Relaxed structures: Te2S

In Te2S, one Te atom in 16 was replaced by P, As or Sb. All runs used one cell of 24 atoms, in which the atoms and the lattice relaxed.

Te2S (C2), relaxed in PBEsol (GPAW):
{"group": "C2", "cell": {"a": 7.084, "b": 4.228, "c": 5.47, "beta": 90.89}, "sites": [["S", "2b", 0, 0.2444, 0.5], ["Te", "4c", 0.1463, 0.8778, 0.8212]]}

P substituting for Te in Te2S (C2), 1 in 16, relaxed in PBEsol (GPAW):
24
Lattice="-6.937 -0.1489 5.3256 7.0615 0.0321 5.5064 0.0592 8.4471 -5.5221" pbc="T T T"
S 0.236 7.496 -3.061
Te -1.065 4.806 -1.045
Te 2.521 6.921 -1.001
Te -4.633 7.027 -0.856
Te -2.395 2.532 0.922
Te 1.11 4.665 0.922
Te -2.381 6.793 0.91
P 0.946 0.383 1.006
Te 4.633 6.768 0.982
S -3.308 5.14 2.549
S -3.364 0.937 2.584
S 0.186 3.017 2.56
S 3.668 5.2 2.613
S 0.232 7.269 2.555
S 3.565 1.029 2.662
Te -4.54 2.573 4.374
Te 2.525 2.625 4.436
Te -0.932 4.682 4.397
Te -1.05 0.584 4.467
Te 6.115 0.583 4.681
Te -2.43 2.471 6.339
Te 1.1 0.442 6.421
Te 1.16 4.618 6.368
S 0.185 3.014 8.04

As substituting for Te in Te2S (C2), 1 in 16, relaxed in PBEsol (GPAW):
24
Lattice="-6.9494 -0.1414 5.336 7.0732 0.0127 5.5181 0.0421 8.4585 -5.5423" pbc="T T T"
S 0.199 7.465 -2.964
Te -1.075 4.784 -1.05
Te 2.5 6.917 -1.007
Te -4.622 7.013 -0.891
Te -2.425 2.532 0.904
Te 1.091 4.659 0.92
Te -2.396 6.78 0.899
As 1.02 0.504 1.029
Te 4.632 6.773 0.979
S -3.34 5.149 2.55
S -3.384 0.93 2.573
S 3.529 1.031 2.647
S 0.174 3 2.553
S 3.673 5.192 2.597
S 0.228 7.286 2.561
Te -4.531 2.568 4.385
Te 2.506 2.63 4.435
Te -0.955 4.691 4.426
Te -1.029 0.531 4.452
Te 6.092 0.582 4.662
Te -2.423 2.472 6.338
Te 1.101 0.432 6.43
Te 1.148 4.63 6.382
S 0.171 3.011 8.047

Sb substituting for Te in Te2S (C2), 1 in 16, relaxed in PBEsol (GPAW):
24
Lattice="-7.0088 -0.1112 5.3716 7.12 -0.0276 5.5365 0.004 8.477 -5.5755" pbc="T T T"
S 0.092 7.41 -2.864
Te -1.089 4.756 -1.055
Te 2.471 6.893 -1.02
Te -4.624 6.987 -0.915
Te -2.474 2.54 0.886
Te 1.07 4.662 0.897
Te -2.444 6.785 0.908
Te 4.617 6.772 0.961
Sb 1.077 0.608 1.069
S 0.148 2.98 2.539
S -3.433 0.946 2.591
S -3.423 5.184 2.581
S 3.676 5.168 2.556
S 0.191 7.31 2.594
S 3.536 1.08 2.655
Te -4.53 2.605 4.375
Te -1.035 0.489 4.499
Te 2.504 2.633 4.458
Te -0.981 4.695 4.461
Te 6.059 0.539 4.606
Te -2.426 2.532 6.351
Te 1.12 4.641 6.411
Te 1.091 0.411 6.47
S 0.131 3.026 8.098
